Relaxed structures: FePdNi2B2

In FePdNi2B2, a fraction x of the Fe atoms was replaced by Ru. Every composition used one cell of 12 atoms with 2 of these sites, and the atoms and the lattice relaxed.

FePdNi2B2 (Fmm2), spin-polarized, relaxed in r2SCAN (VASP):
{"group": "Fmm2", "cell": {"a": 4.384, "b": 7.37, "c": 7.161}, "sites": [["B", "8b", 0.25, 0.25, 0.2441], ["Fe", "4a", 0, 0, 0.6746], ["Ni", "8c", 0, 0.1717, 0.9994], ["Pd", "4a", 0, 0, 0.3383]]}

FePdNi2B2 (Fmm2), spin-polarized, relaxed in PBEsol (VASP):
{"group": "Fmm2", "cell": {"a": 4.342, "b": 7.218, "c": 7.175}, "sites": [["B", "8b", 0.25, 0.25, 0.2427], ["Fe", "4a", 0, 0, 0.6741], ["Ni", "8c", 0, 0.1703, 0.0007], ["Pd", "4a", 0, 0, 0.3392]]}

FeRuPd2Ni4B4 (Amm2), spin-polarized, relaxed in PBEsol (VASP):
{"group": "Amm2", "cell": {"a": 4.396, "b": 7.241, "c": 7.278}, "sites": [["B", "8f", 0.2408, 0.2471, 0.7425], ["Fe", "2a", 0, 0, 0.6763], ["Ni", "4d", 0, 0.1697, 0.0005], ["Ni", "4e", 0.5, 0.1715, 0.5006], ["Pd", "2a", 0, 0, 0.3475], ["Pd", "2b", 0.5, 0, 0.8311], ["Ru", "2b", 0.5, 0, 0.173]]}

RuPdNi2B2 (Fmm2), relaxed in PBEsol (VASP):
{"group": "Fmm2", "cell": {"a": 4.466, "b": 7.309, "c": 7.33}, "sites": [["B", "8b", 0.25, 0.25, 0.2561], ["Ni", "8c", 0, 0.1716, 0.9994], ["Pd", "4a", 0, 0, 0.6629], ["Ru", "4a", 0, 0, 0.326]]}
